Trigonal CsNbCl6 from first principles

The starting structure is a calculated one from the Open Quantum Materials Database.

We optimised the atoms and lattice with plane-wave HSE06 in our DFT code, keeping the symmetry. We then ran the hybrid DD-PBE0+SOC (our DFT code) on the result. For comparison we relaxed it with r2SCAN (our DFT code) and the machine-learned potential PET-MAD-S 1.6.

Computing times, on virtual CPUs of a shared AMD EPYC server
Method | k-points | One run
HSE06 (our DFT code) | 5×5×5 | 54 s on 4 CPUs
r2SCAN (our DFT code) | 5×5×5 | 39 s on 1 CPU
r2SCAN (Quantum ESPRESSO) | 5×5×5 | not given
r2SCAN-L (VASP) | 5×5×5 | not given
DD-PBE0+SOC (our DFT code) | 3×3×3 | 2.5 min on 2 CPUs
PET-MAD-S 1.6 | n/a | under 1 s on 1 CPU
One run is the wall time to compute the 8-atom cell from scratch, at fixed geometry with those k-points, plus any analysis of its bands, orbitals and charges, which differs between methods. One run of DD-PBE0+SOC (our DFT code) leaves out the run for its permittivity.

DD-PBE0 is a dielectric-dependent global hybrid on PBE, whose share of exact exchange is 1/ε∞. By the cell's electronic permittivity in r2SCAN, 1/ε∞ is 33.6%.

Property | Method and value
Band gap (eV) | HSE06 gives 3.47, r2SCAN gives 2.61, DD-PBE0+SOC gives 4.89
Formation energy (eV/atom) | HSE06 gives −1.628, r2SCAN gives −1.785, PET-MAD-S 1.6 gives −1.787
Volume per atom (Å³) | HSE06 gives 32.63, r2SCAN gives 30.02, PET-MAD-S 1.6 gives 29.73
Bulk modulus (GPa) | PET-MAD-S 1.6 gives 11
Shear modulus (GPa) | PET-MAD-S 1.6 gives 7
Debye temperature from elasticity (K) | PET-MAD-S 1.6 gives 156

In our DFT code, PBEsol gives a volume per atom of 29.09 Å³ (while in GPAW it gives 28.30 Å³) and a Debye temperature from elasticity of 131 K (while in GPAW it gives 145 K). LDA in the program VASP disagrees on the volume per atom, giving 25.72 Å³.

At 0 K, HSE06 finds no imaginary vibration at the zone centre.

data_CsNbCl6
_symmetry_space_group_name_H-M 'R-3'
_symmetry_Int_Tables_number 148
_cell_length_a 9.97
_cell_length_b 9.97
_cell_length_c 9.098
_cell_angle_alpha 90
_cell_angle_beta 90
_cell_angle_gamma 120
loop_
_atom_site_label
_atom_site_fract_x
_atom_site_fract_y
_atom_site_fract_z
Cl1 0.2165 0.0655 0.3496
Nb1 0 0 0.5
Cs1 0 0 0